Relaxed structures: ZnV2O4

One point defect at a time was put into ZnV2O4: O vacancy (site 5 of 12); O interstitial. The perfect cell has 42 atoms. Its lattice was held, and the atoms relaxed.

ZnV2O4 (P3m1), spin-polarized, relaxed in r2SCAN:
{"group": "P3m1", "cell": {"a": 5.922, "c": 14.567}, "sites": [["O", "1a", 0, 0, 0.4271], ["O", "1a", 0, 0, 0.91], ["O", "1b", "1/3", "2/3", 0.0903], ["O", "1b", "1/3", "2/3", 0.5743], ["O", "1c", "2/3", "1/3", 0.2434], ["O", "1c", "2/3", "1/3", 0.7629], ["O", "3d", 0.0288, 0.5144, 0.42], ["O", "3d", 0.1508, 0.3016, 0.7482], ["O", "3d", 0.179, 0.358, 0.2461], ["O", "3d", 0.3132, 0.1566, 0.5764], ["O", "3d", 0.3578, 0.1789, 0.0919], ["O", "3d", 0.5054, 0.0109, 0.9102], ["V", "1a", 0, 0, 0.6598], ["V", "1b", "1/3", "2/3", 0.3316], ["V", "1b", "1/3", "2/3", 0.9587], ["V", "3d", 0.1679, 0.3359, 0.5004], ["V", "3d", 0.3234, 0.1617, 0.8329], ["V", "3d", 0.5016, 0.0032, 0.1689], ["Zn", "1a", 0, 0, 0.0484], ["Zn", "1a", 0, 0, 0.2932], ["Zn", "1b", "1/3", "2/3", 0.7089], ["Zn", "1c", "2/3", "1/3", 0.0002], ["Zn", "1c", "2/3", "1/3", 0.3774], ["Zn", "1c", "2/3", "1/3", 0.6285]]}

ZnV2O4 (P3m1), spin-polarized, relaxed in PBEsol:
{"group": "P3m1", "cell": {"a": 5.871, "c": 14.526}, "sites": [["O", "1a", 0, 0, 0.429], ["O", "1a", 0, 0, 0.9111], ["O", "1b", "1/3", "2/3", 0.0902], ["O", "1b", "1/3", "2/3", 0.5757], ["O", "1c", "2/3", "1/3", 0.2436], ["O", "1c", "2/3", "1/3", 0.7628], ["O", "3d", 0.0299, 0.515, 0.4188], ["O", "3d", 0.15, 0.3, 0.7475], ["O", "3d", 0.1778, 0.3556, 0.2474], ["O", "3d", 0.3151, 0.1575, 0.5766], ["O", "3d", 0.3584, 0.1792, 0.0915], ["O", "3d", 0.5037, 0.0075, 0.908], ["V", "1a", 0, 0, 0.6576], ["V", "1b", "1/3", "2/3", 0.3306], ["V", "1b", "1/3", "2/3", 0.9588], ["V", "3d", 0.1693, 0.3385, 0.5009], ["V", "3d", 0.3224, 0.1612, 0.8325], ["V", "3d", 0.5014, 0.0028, 0.1695], ["Zn", "1a", 0, 0, 0.0483], ["Zn", "1a", 0, 0, 0.2955], ["Zn", "1b", "1/3", "2/3", 0.7104], ["Zn", "1c", "2/3", "1/3", 0.3777], ["Zn", "1c", "2/3", "1/3", 0.6298], ["Zn", "1c", "2/3", "1/3", 0.9997]]}

A neutral O vacancy (site 5 of 12) in ZnV2O4 (P3m1), 42-atom cell, spin-polarized, relaxed in r2SCAN:
41
Lattice="5.9221 0 0 -2.9611 5.1287 0 0 0 14.5667" pbc="T T T"
Zn 2.961 1.71 0.026
Zn 0 0 0.7
O 1.586 0.916 1.344
O 4.336 0.916 1.344
O 2.961 3.297 1.344
V -1.452 2.581 2.43
V 1.452 2.581 2.43
V 0 5.096 2.43
O 2.961 1.71 3.499
O 0 1.809 3.529
O -1.394 4.224 3.529
O 1.394 4.224 3.529
Zn 0 0 4.266
V 0 3.419 4.748
Zn 2.961 1.71 5.452
O -1.342 2.644 6.065
O 1.342 2.644 6.065
O 0 4.969 6.065
O 0 0 6.225
V 0 1.729 7.271
V -1.464 4.264 7.271
V 1.464 4.264 7.271
O 0 3.419 8.345
O 1.366 0.788 8.45
O 4.556 0.788 8.45
O 2.961 3.552 8.45
Zn 2.961 1.71 9.14
V 0 0 9.679
Zn 0 3.419 10.334
O 0 1.555 10.936
O -1.614 4.351 10.936
O 1.614 4.351 10.936
O 2.961 1.71 11.122
V 1.454 0.84 12.159
V 4.468 0.84 12.159
V 2.961 3.449 12.159
O 0 0 13.253
O 2.961 0.046 13.302
O 1.52 2.542 13.302
O 4.402 2.542 13.302
V 0 3.419 14.047

A neutral O vacancy (site 5 of 12) in ZnV2O4 (P3m1), 42-atom cell, spin-polarized, relaxed in PBEsol (doubtful):
41
Lattice="5.8708 0 0 -2.9354 5.0843 0 0 0 14.5263" pbc="T T T"
Zn 2.935 1.695 0.042
Zn 0 0 0.785
O 1.591 0.918 1.367
O 4.28 0.918 1.367
O 2.935 3.247 1.367
V -1.348 2.611 2.423
V 1.348 2.611 2.423
V 0 4.946 2.423
O 2.935 1.695 3.456
O 0 1.73 3.551
O -1.437 4.219 3.551
O 1.437 4.219 3.551
Zn 0 0 4.441
V 0 3.39 4.571
Zn 2.935 1.695 5.375
O -1.32 2.627 5.985
O 1.32 2.627 5.985
O 0 4.914 5.985
O 0 0 6.323
V 0 1.908 7.247
V -1.283 4.13 7.247
V 1.283 4.13 7.247
O 1.384 0.799 8.312
O 4.487 0.799 8.312
O 2.935 3.487 8.312
O 0 3.39 8.528
Zn 2.935 1.695 9.126
V 0 0 9.489
Zn 0 3.39 10.46
O 0 1.503 10.898
O -1.634 4.333 10.898
O 1.634 4.333 10.898
O 2.935 1.695 11.112
V 1.412 0.815 12.131
V 4.459 0.815 12.131
V 2.935 3.454 12.131
O 2.935 0.018 13.239
O 1.483 2.533 13.239
O 4.387 2.533 13.239
O 0 0 13.277
V 0 3.39 14.028

A neutral O interstitial in ZnV2O4 (P3m1), 42-atom cell, spin-polarized, relaxed in PBEsol (doubtful):
43
Lattice="5.8708 0 0 -2.9354 5.0843 0 0 0 14.5263" pbc="T T T"
Zn 2.8 5.04 0.599
O -0.064 3.378 1.224
O 1.435 0.902 1.258
O 4.229 0.941 1.284
O 2.907 3.255 1.334
V 2.799 0.063 2.359
V 1.422 2.481 2.428
V -1.445 2.559 2.443
O 1.228 4.231 3.267
O 2.947 1.676 3.458
O 0.002 1.772 3.628
O -1.3 4.149 3.633
Zn 2.881 4.952 4.237
V 0.199 3.363 4.861
O 1.977 3.393 5.262
Zn 3.109 1.682 5.472
O -1.109 2.595 6.119
O 0.138 4.887 6.078
O 0.197 0.124 6.235
O 2.004 2.089 7.108
V 1.672 4.004 7.094
V 0.242 1.684 7.308
V -1.421 4.26 7.293
O 4.637 0.666 8.35
O 0.094 3.394 8.287
O 3.1 3.561 8.559
O 1.306 0.596 8.696
Zn 3.002 1.6 8.912
V 2.85 4.997 9.771
Zn -0.115 3.341 10.189
O -0.04 1.542 10.929
O 1.454 4.227 10.929
O 2.931 1.666 10.97
O -1.616 4.275 10.995
V 4.373 0.793 12.036
V 2.858 3.357 12.027
V 1.46 0.861 12.059
O 2.914 5.055 13.136
O 2.91 0.045 13.211
O 1.455 2.519 13.206
O 4.291 2.474 13.158
V -0.084 3.375 13.871
Zn 2.887 1.723 14.522
